Monoclinic Na6Mn2FeO6 from first principles

The starting structure is that of Na2MnO2 (C2/c), with the Mn on one of its sites replaced by Fe.

Method
VASP relaxed the atoms and the lattice in PBE+U, with PBE PAW potentials (O, Na_pv, Mn_pv, Fe_pv), a 520 eV cutoff, Gaussian smearing of 0.05 eV, U = 3.9 eV on Mn d, U = 5.3 eV on Fe d and 3×3×4 k-points along the computed cell's own vectors. r2SCAN was run once at that geometry, with no U, from the same starting spins. The spins are collinear and spin–orbit coupling is left out, so no moment has an orbital part. An atom's moment is the part within a sphere round it, so the atoms' moments needn't add up to the cell's. In a test, such moments on V to Ni lay typically 0.2 to 0.4 μB from measured ordered moments. In a test, a search of spin orders like the one below ended with antiparallel spins for three in four known antiferromagnets, and with parallel ones for seven in eight ferromagnets.

Computing times, on virtual CPUs of a shared Intel Xeon server
Method | k-points | Work | Runs | Total CPU time
PBE+U (VASP) | 3×3×4 | 1 cell of 30 atoms, relaxed | 7 | 9.1 h
r2SCAN (VASP) | 3×3×4 | 1 cell of 30 atoms, fixed geometry | 1 | 97 min
A total includes any relaxation, mostly from another method's geometry, and further runs for band edges, spin states, other properties or references, whose cells and meshes can differ.

The PBE+U formation energy is against the pure elements, each relaxed by the same method but with no U on Mn or Fe. It includes the fitted corrections of Wang et al. (2021) that the Materials Project uses: −0.687 eV for each O, −1.668 eV for each Mn and −2.256 eV for each Fe. In a test on known compounds, such values lay typically 0.05 eV per atom from measured enthalpies, and over 0.18 in one case of ten. It doesn't show whether the crystal is stable against other compounds.

Structure
The crystal is monoclinic (C2/c). Its 30-atom cell in POSCAR format:
Na6Mn2FeO6
1.0
6.3461 -5.9771 0.0648
6.3461 5.9771 0.0648
-2.9233 0 5.4409
O Na Mn Fe
12 12 4 2
Direct
0.8941 0.3372 0.5406
0.6628 0.1059 0.9594
0.1059 0.6628 0.4594
0.3372 0.8941 0.0406
0.784 0.8938 0.4885
0.1062 0.216 0.0115
0.8938 0.784 0.9885
0.216 0.1062 0.5115
0.5142 0.281 0.3974
0.719 0.4858 0.1026
0.281 0.5142 0.8974
0.4858 0.719 0.6026
0.0647 0.9353 0.75
0.9353 0.0647 0.25
0.196 0.804 0.25
0.804 0.196 0.75
0.9956 0.3984 0.2623
0.6016 0.0044 0.2377
0.0044 0.6016 0.7377
0.3984 0.9956 0.7623
0.4715 0.3214 0.7713
0.5285 0.6786 0.2287
0.3214 0.4715 0.2713
0.6786 0.5285 0.7287
0.1299 0.2934 0.7428
0.7066 0.8701 0.7572
0.8701 0.7066 0.2572
0.2934 0.1299 0.2428
0.3206 0.6794 0.75
0.6794 0.3206 0.25

Spin moments in μB, in the same order of atoms:
PBE+U: 0.07 0.07 −0.07 −0.07 0.00 0.00 0.00 0.00 0.00 0.00 0.00 0.00 0.00 0.00 0.00 0.00 0.00 0.00 0.00 0.00 0.00 0.00 0.00 0.00 4.50 4.50 −4.50 −4.50 −3.67 3.67
r2SCAN: 0.13 0.13 −0.13 −0.13 0.00 0.00 0.00 0.00 0.02 0.02 −0.02 −0.02 0.00 0.00 0.00 0.00 0.00 0.00 0.00 0.00 0.00 0.00 0.00 0.00 4.36 4.36 −4.36 −4.36 −3.54 3.54

Results
Property | Method and value
Net spin moment of the 30-atom cell | PBE+U gives 0.00 μB, r2SCAN gives 0.00 μB
Formation energy | PBE+U gives −1.633 eV/atom
Volume | PBE+U gives 13.83 Å³ per atom

In PBE+U the state given has antiparallel spins that cancel, and a gap at the computed k-points. Its spins started with sizes of 5 μB on Mn and 5 μB on Fe. The crystal was first relaxed from a start with parallel spins, and two other patterns of signs were then tried at that geometry. The lower lay 32 meV per atom of Fe or Mn below the first state, so it was relaxed in its turn and is the one given. The first had parallel spins, with a net moment of 28.00 μB for this cell. An order that wasn't tried may lie lower. The relaxation kept the symmetry of the atoms and their starting spins. Any distortions of under 0.02 Å were then averaged out.